Relaxed structures: Nb3Si2

The amount of Ir in Nb3Si2 was varied, by putting it in place of one Nb atom (6-fold site) in cells of 20 and 10 atoms. In each cell the atoms and the lattice relaxed.

Ir substituting for Nb (6-fold site) in Nb3Si2 (P4/mbm), 8.33% Ir, relaxed in r2SCAN:
{"group": "Imm2", "cell": {"a": 6.878, "b": 9.565, "c": 9.586}, "sites": [["Ir", "2a", 0, 0, 0.3716], ["Nb", "2a", 0, 0, 0.6781], ["Nb", "2b", 0, 0.5, 0.1616], ["Nb", "2b", 0, 0.5, 0.8189], ["Nb", "4d", 0, 0.1741, 0.9876], ["Nb", "4d", 0, 0.3312, 0.4986], ["Nb", "8e", 0.2418, 0.2487, 0.2469], ["Si", "4c", 0.2179, 0, 0.1343], ["Si", "4c", 0.246, 0.5, 0.3719], ["Si", "8e", 0.2489, 0.1272, 0.4994]]}

Ir substituting for Nb (6-fold site) in Nb3Si2 (P4/mbm), 8.33% Ir, relaxed in PBEsol:
{"group": "Imm2", "cell": {"a": 6.802, "b": 9.536, "c": 9.552}, "sites": [["Ir", "2a", 0, 0, 0.3689], ["Nb", "2a", 0, 0, 0.6776], ["Nb", "2b", 0, 0.5, 0.1609], ["Nb", "2b", 0, 0.5, 0.8193], ["Nb", "4d", 0, 0.174, 0.9864], ["Nb", "4d", 0, 0.333, 0.5007], ["Nb", "8e", 0.2412, 0.2486, 0.2471], ["Si", "4c", 0.2157, 0, 0.1352], ["Si", "4c", 0.2452, 0.5, 0.3712], ["Si", "8e", 0.2486, 0.1281, 0.4995]]}

Ir substituting for Nb (6-fold site) in Nb3Si2 (P4/mbm), 8.33% Ir, relaxed in HSE06:
{"group": "Imm2", "cell": {"a": 6.86, "b": 9.52, "c": 9.557}, "sites": [["Ir", "2b", 0, 0.5, 0.1256], ["Nb", "2a", 0, 0, 0.3388], ["Nb", "2a", 0, 0, 0.6817], ["Nb", "2b", 0, 0.5, 0.8208], ["Nb", "4d", 0, 0.1697, 0.0032], ["Nb", "4d", 0, 0.326, 0.5122], ["Nb", "8e", 0.2417, 0.2511, 0.2534], ["Si", "4c", 0.216, 0.5, 0.3645], ["Si", "4c", 0.2456, 0, 0.1285], ["Si", "8e", 0.249, 0.3724, 0.0006]]}

Ir substituting for Nb (6-fold site) in Nb3Si2 (P4/mbm), 16.7% Ir, relaxed in r2SCAN:
10
Lattice="0 0 3.4836 6.6894 -0.152 0 -0.152 6.6894 0" pbc="T T T"
Nb 0.013 0.056 0
Si 4.175 0.754 0
Si 0.851 2.545 0
Nb 3.325 3.281 0
Si 5.814 4.12 0
Si 2.251 5.671 0
Nb 2.2 1.062 1.742
Nb 5.527 2.106 1.742
Ir 0.933 4.354 1.742
Nb 4.33 5.468 1.742

Ir substituting for Nb (6-fold site) in Nb3Si2 (P4/mbm), 16.7% Ir, relaxed in PBEsol:
10
Lattice="0 0 3.4531 6.6646 -0.1436 0 -0.1436 6.6646 0" pbc="T T T"
Nb 0.009 0.05 0
Si 4.166 0.762 0
Si 0.851 2.525 0
Nb 3.31 3.27 0
Si 5.786 4.111 0
Si 2.248 5.652 0
Nb 2.198 1.067 1.727
Nb 5.513 2.109 1.727
Ir 0.937 4.341 1.727
Nb 4.327 5.459 1.727

Ir substituting for Nb (6-fold site) in Nb3Si2 (P4/mbm), 16.7% Ir, relaxed in HSE12s:
10
Lattice="0 0 3.4685 6.6551 -0.1583 0 -0.1583 6.6551 0" pbc="T T T"
Nb 0.018 0.069 0
Si 4.151 0.745 0
Si 0.856 2.534 0
Nb 3.318 3.267 0
Si 5.783 4.104 0
Si 2.226 5.633 0
Nb 2.181 1.038 1.734
Nb 5.489 2.082 1.734
Ir 0.927 4.334 1.734
Nb 4.287 5.429 1.734

Ir substituting for Nb (6-fold site) in Nb3Si2 (P4/mbm), 16.7% Ir, relaxed in HSE06:
10
Lattice="0 0 3.4738 6.6639 -0.1585 0 -0.1585 6.6639 0" pbc="T T T"
Nb 0.018 0.069 0
Si 4.158 0.747 0
Si 0.858 2.536 0
Nb 3.322 3.27 0
Si 5.788 4.111 0
Si 2.228 5.639 0
Nb 2.185 1.037 1.737
Nb 5.497 2.086 1.737
Ir 0.93 4.341 1.737
Nb 4.29 5.438 1.737
